Relaxed structures: CaO

In CaO, every Ca atom was replaced by Mg, Sr or Cd. Each began in the structure of CaO, and the atoms and the lattice relaxed within its symmetry.

CaO (Fm-3m), relaxed in optPBE-vdW (VASP):
{"group": "Fm-3m", "cell": {"a": 4.838}, "sites": [["Ca", "4a", 0, 0, 0], ["O", "4b", 0, 0, 0.5]]}

CaO (Fm-3m), relaxed in MS2 (GPAW):
{"group": "Fm-3m", "cell": {"a": 4.807}, "sites": [["Ca", "4a", 0, 0, 0], ["O", "4b", 0, 0, 0.5]]}

MgO (Fm-3m), relaxed in MS2 (GPAW):
{"group": "Fm-3m", "cell": {"a": 4.212}, "sites": [["Mg", "4a", 0, 0, 0], ["O", "4b", 0, 0, 0.5]]}

MgO (Fm-3m), relaxed in rev-vdW-DF2 (CP2K):
{"group": "Fm-3m", "cell": {"a": 4.272}, "sites": [["Mg", "4a", 0, 0, 0], ["O", "4b", 0, 0, 0.5]]}

SrO (Fm-3m), relaxed in MS2 (GPAW):
{"group": "Fm-3m", "cell": {"a": 5.165}, "sites": [["O", "4b", 0, 0, 0.5], ["Sr", "4a", 0, 0, 0]]}

SrO (Fm-3m), relaxed in rev-vdW-DF2 (CP2K):
{"group": "Fm-3m", "cell": {"a": 5.195}, "sites": [["O", "4b", 0, 0, 0.5], ["Sr", "4a", 0, 0, 0]]}

CdO (Fm-3m), relaxed in optPBE-vdW (VASP):
{"group": "Fm-3m", "cell": {"a": 4.791}, "sites": [["Cd", "4a", 0, 0, 0], ["O", "4b", 0, 0, 0.5]]}

CdO (Fm-3m), relaxed in MS2 (GPAW):
{"group": "Fm-3m", "cell": {"a": 4.696}, "sites": [["Cd", "4a", 0, 0, 0], ["O", "4b", 0, 0, 0.5]]}

CdO (Fm-3m), relaxed in rev-vdW-DF2 (CP2K):
{"group": "Fm-3m", "cell": {"a": 4.761}, "sites": [["Cd", "4a", 0, 0, 0], ["O", "4b", 0, 0, 0.5]]}

CdO (Fm-3m), held on the lattice of CaO, relaxed in r2SCAN (VASP):
{"group": "Fm-3m", "cell": {"a": 4.809}, "sites": [["Cd", "4a", 0, 0, 0], ["O", "4b", 0, 0, 0.5]]}

CdO (Fm-3m), held on the lattice of CaO, relaxed in PBEsol (Quantum ESPRESSO):
{"group": "Fm-3m", "cell": {"a": 4.768}, "sites": [["Cd", "4a", 0, 0, 0], ["O", "4b", 0, 0, 0.5]]}

CdO (Fm-3m), held on the lattice of CaO, relaxed in optPBE-vdW (VASP):
{"group": "Fm-3m", "cell": {"a": 4.838}, "sites": [["Cd", "4a", 0, 0, 0], ["O", "4b", 0, 0, 0.5]]}

CdO (Fm-3m), held on the lattice of CaO, relaxed in LDA (GPAW):
{"group": "Fm-3m", "cell": {"a": 4.721}, "sites": [["Cd", "4a", 0, 0, 0], ["O", "4b", 0, 0, 0.5]]}

CdO (Fm-3m), held on the lattice of CaO, relaxed in MS2 (GPAW):
{"group": "Fm-3m", "cell": {"a": 4.807}, "sites": [["Cd", "4a", 0, 0, 0], ["O", "4b", 0, 0, 0.5]]}

CdO (Fm-3m), held on the lattice of CaO, relaxed in HSE06 (VASP):
{"group": "Fm-3m", "cell": {"a": 4.808}, "sites": [["Cd", "4a", 0, 0, 0], ["O", "4b", 0, 0, 0.5]]}

CdO (Fm-3m), held on the lattice of CaO, relaxed in rev-vdW-DF2 (CP2K):
{"group": "Fm-3m", "cell": {"a": 4.82}, "sites": [["Cd", "4a", 0, 0, 0], ["O", "4b", 0, 0, 0.5]]}
